MgCoPCl (I-4m2)

This crystal was modelled from MgCuNCl (I-4m2; itself made from Mg2NF by substitution) by replacing N by P, then replacing Cu by Co.

The geometry is from PBE (VASP, 500 eV cutoff) under symmetry constraints. Values from the machine-learned potential MACE-MPA-0 follow a separate relaxation.

Computing times, on virtual CPUs of a shared server
Method | k-points | One run
PBE (VASP) | 8×8×8 | 2.3 min on 4 CPUs
MACE-MPA-0 | n/a | under 1 s on 1 CPU
One run is the wall time to compute the 8-atom cell from scratch, at fixed geometry with those k-points, plus any analysis of its bands, orbitals and charges, which differs between methods.

A machine-learned potential finds that this structure, once disturbed, distorts and gains at least 262 meV per atom. The density of states is a broadened average over interpolated bands, and can be 20% or more from the value at the Fermi level itself. The orbitals' densities at the program's own Fermi level add up to more than the PBE density of states. Two such values in three are over 10% too low, and some by half. The formation energy's elemental references include orthorhombic P. Bulk MgCoPCl was computed with parallel spins. At its relaxed geometry under PBE, the lower of two antiparallel starts ends about 50 meV per magnetic atom lower, so the moment, gap and stability given are not the ground state's.

The crystal is tetragonal, I-4m2 (No. 119), with a = 4.893 Å, c = 12.106 Å. Its sites are P 2a (0, 0, 0), 2c (0, 1/2, 1/4); Mg 4e (0, 0, 0.2050); Cl 2b (0, 0, 1/2), 2d (1/2, 0, 1/4); Co 4f (0, 1/2, 0.0656).

At 0 K, MACE-MPA-0 finds it unstable, with imaginary vibration at the zone centre (down to 109i cm⁻¹).

Property | Method and value
Formation energy (eV/atom) | PBE gives −0.403, MACE-MPA-0 gives −0.396
Spin moment per atom (μB) | PBE gives 0.51
Volume per atom (Å³) | PBE gives 18.11, MACE-MPA-0 gives 18.69
Density of states at E_F (states/eV per atom) | PBE gives 0.45

It has no band gap in PBE, and the states at the Fermi level are mainly Co d.